Relaxed structures: Ba2Ag4Ga3Al

One point defect at a time was put into Ba2Ag4Ga3Al: Ag vacancy (site 1 of 3); Al-on-Ag antisite (site 1 of 3). The perfect cell has 30 atoms. Its lattice was held, and the atoms relaxed.

Ba2Ag4Ga3Al (C222), relaxed in r2SCAN:
{"group": "C222", "cell": {"a": 6.494, "b": 6.499, "c": 11.136}, "sites": [["Ag", "2a", 0, 0, 0], ["Ag", "2b", 0, 0.5, 0], ["Ag", "4k", 0.25, 0.25, 0.6275], ["Al", "2d", 0, 0, 0.5], ["Ba", "4k", 0.25, 0.25, 0.2489], ["Ga", "2c", 0, 0.5, 0.5], ["Ga", "4k", 0.25, 0.25, 0.8802]]}

A neutral Ag vacancy (site 1 of 3) in Ba2Ag4Ga3Al (C222), 30-atom cell, relaxed in r2SCAN:
{"group": "C222", "cell": {"a": 6.499, "b": 19.483, "c": 11.136}, "sites": [["Ag", "2b", 0, 0.5, 0], ["Ag", "4g", 0, 0.1753, 0], ["Ag", "4g", 0, 0.324, 0], ["Ag", "4k", 0.25, 0.25, 0.6026], ["Ag", "8l", 0.2495, 0.0772, 0.3579], ["Al", "2d", 0, 0, 0.5], ["Al", "4h", 0, 0.3495, 0.5], ["Ba", "4k", 0.25, 0.25, 0.2672], ["Ba", "8l", 0.2462, 0.0819, 0.7656], ["Ga", "2c", 0, 0.5, 0.5], ["Ga", "4h", 0, 0.1518, 0.5], ["Ga", "4k", 0.25, 0.25, 0.8608], ["Ga", "8l", 0.2464, 0.0874, 0.1056]]}

A neutral Ag vacancy (site 1 of 3) in Ba2Ag4Ga3Al (C222), 30-atom cell, relaxed in PBEsol:
{"group": "C222", "cell": {"a": 6.448, "b": 19.313, "c": 10.873}, "sites": [["Ag", "2b", 0, 0.5, 0], ["Ag", "4g", 0, 0.1764, 0], ["Ag", "4g", 0, 0.325, 0], ["Ag", "4k", 0.25, 0.25, 0.6067], ["Ag", "8l", 0.2491, 0.0778, 0.3575], ["Al", "2d", 0, 0, 0.5], ["Al", "4h", 0, 0.3471, 0.5], ["Ba", "4k", 0.25, 0.25, 0.2662], ["Ba", "8l", 0.2477, 0.0818, 0.7644], ["Ga", "2c", 0, 0.5, 0.5], ["Ga", "4h", 0, 0.154, 0.5], ["Ga", "4k", 0.25, 0.25, 0.8577], ["Ga", "8l", 0.242, 0.0864, 0.1066]]}

A neutral Al-on-Ag antisite (site 1 of 3) in Ba2Ag4Ga3Al (C222), 30-atom cell, relaxed in r2SCAN:
{"group": "C222", "cell": {"a": 6.499, "b": 19.483, "c": 11.136}, "sites": [["Ag", "2b", 0, 0.5, 0], ["Ag", "4g", 0, 0.1584, 0], ["Ag", "4g", 0, 0.3427, 0], ["Ag", "4k", 0.25, 0.25, 0.6451], ["Ag", "8l", 0.2499, 0.4122, 0.3818], ["Al", "2a", 0, 0, 0], ["Al", "2d", 0, 0, 0.5], ["Al", "4h", 0, 0.3227, 0.5], ["Ba", "4k", 0.25, 0.25, 0.2352], ["Ba", "8l", 0.2496, 0.416, 0.7451], ["Ga", "2c", 0, 0.5, 0.5], ["Ga", "4h", 0, 0.1761, 0.5], ["Ga", "4k", 0.25, 0.25, 0.8955], ["Ga", "8l", 0.2487, 0.078, 0.1312]]}

A neutral Al-on-Ag antisite (site 1 of 3) in Ba2Ag4Ga3Al (C222), 30-atom cell, relaxed in PBEsol:
{"group": "C222", "cell": {"a": 6.448, "b": 19.313, "c": 10.873}, "sites": [["Ag", "2b", 0, 0.5, 0], ["Ag", "4g", 0, 0.1576, 0], ["Ag", "4g", 0, 0.3433, 0], ["Ag", "4k", 0.25, 0.25, 0.6458], ["Ag", "8l", 0.2495, 0.4124, 0.3807], ["Al", "2a", 0, 0, 0], ["Al", "2d", 0, 0, 0.5], ["Al", "4h", 0, 0.3235, 0.5], ["Ba", "4k", 0.25, 0.25, 0.2352], ["Ba", "8l", 0.2497, 0.0841, 0.7447], ["Ga", "2c", 0, 0.5, 0.5], ["Ga", "4h", 0, 0.1753, 0.5], ["Ga", "4k", 0.25, 0.25, 0.8944], ["Ga", "8l", 0.2499, 0.0781, 0.1345]]}
